Relaxed structures: SnO2

Biaxial strain was applied to SnO2 in the (010) plane. Positive strain is tensile. The atoms and the rest of the lattice relaxed, so that the only stress is the imposed one.

SnO2 (Pbcn), relaxed in PBEsol (VASP):
{"group": "Pbcn", "cell": {"a": 4.748, "b": 5.757, "c": 5.254}, "sites": [["O", "8d", 0.2309, 0.3945, 0.5777], ["Sn", "4c", 0, 0.3334, 0.25]]}

SnO2 (Pbcn), relaxed in LDA (SIESTA):
{"group": "Pbcn", "cell": {"a": 4.784, "b": 5.688, "c": 5.229}, "sites": [["O", "8d", 0.2342, 0.4038, 0.5725], ["Sn", "4c", 0, 0.3241, 0.25]]}

SnO2 (Pbcn), -2% biaxial strain in the (010) plane, relaxed in PBEsol (VASP):
{"group": "Pbcn", "cell": {"a": 4.653, "b": 5.878, "c": 5.149}, "sites": [["O", "8d", 0.2339, 0.3951, 0.5793], ["Sn", "4c", 0, 0.3348, 0.25]]}

SnO2 (Pbcn), -2% biaxial strain in the (010) plane, relaxed in LDA (SIESTA):
{"group": "Pbcn", "cell": {"a": 4.688, "b": 5.818, "c": 5.124}, "sites": [["O", "8d", 0.2367, 0.4032, 0.5747], ["Sn", "4c", 0, 0.3265, 0.25]]}

SnO2 (Pbcn), -1% biaxial strain in the (010) plane, relaxed in PBEsol (VASP):
{"group": "Pbcn", "cell": {"a": 4.7, "b": 5.816, "c": 5.202}, "sites": [["O", "8d", 0.2324, 0.3949, 0.5784], ["Sn", "4c", 0, 0.334, 0.25]]}

SnO2 (Pbcn), -1% biaxial strain in the (010) plane, relaxed in LDA (SIESTA):
{"group": "Pbcn", "cell": {"a": 4.736, "b": 5.752, "c": 5.177}, "sites": [["O", "8d", 0.2353, 0.4032, 0.5736], ["Sn", "4c", 0, 0.3255, 0.25]]}

SnO2 (Pbcn), +1% biaxial strain in the (010) plane, relaxed in PBEsol (VASP):
{"group": "Pbcn", "cell": {"a": 4.795, "b": 5.703, "c": 5.307}, "sites": [["O", "8d", 0.2294, 0.394, 0.5773], ["Sn", "4c", 0, 0.3329, 0.25]]}

SnO2 (Pbcn), +1% biaxial strain in the (010) plane, relaxed in LDA (SIESTA):
{"group": "Pbcn", "cell": {"a": 4.832, "b": 5.635, "c": 5.281}, "sites": [["O", "8d", 0.2328, 0.4034, 0.5719], ["Sn", "4c", 0, 0.3235, 0.25]]}

SnO2 (Pbcn), +2% biaxial strain in the (010) plane, relaxed in PBEsol (VASP):
{"group": "Pbcn", "cell": {"a": 4.843, "b": 5.652, "c": 5.359}, "sites": [["O", "8d", 0.2279, 0.3934, 0.577], ["Sn", "4c", 0, 0.3327, 0.25]]}

SnO2 (Pbcn), +2% biaxial strain in the (010) plane, relaxed in LDA (SIESTA):
{"group": "Pbcn", "cell": {"a": 4.879, "b": 5.584, "c": 5.333}, "sites": [["O", "8d", 0.2314, 0.403, 0.5716], ["Sn", "4c", 0, 0.3231, 0.25]]}

SnO2 (Pbcn), +2% biaxial strain in the (010) plane, other dimensions held, relaxed in PBEsol (VASP):
{"group": "Pbcn", "cell": {"a": 4.843, "b": 5.757, "c": 5.359}, "sites": [["O", "8d", 0.2273, 0.3915, 0.5783], ["Sn", "4c", 0, 0.335, 0.25]]}

SnO2 (Pbcn), +2% biaxial strain in the (010) plane, other dimensions held, relaxed in LDA (SIESTA):
{"group": "Pbcn", "cell": {"a": 4.879, "b": 5.688, "c": 5.333}, "sites": [["O", "8d", 0.2302, 0.4, 0.5738], ["Sn", "4c", 0, 0.3262, 0.25]]}
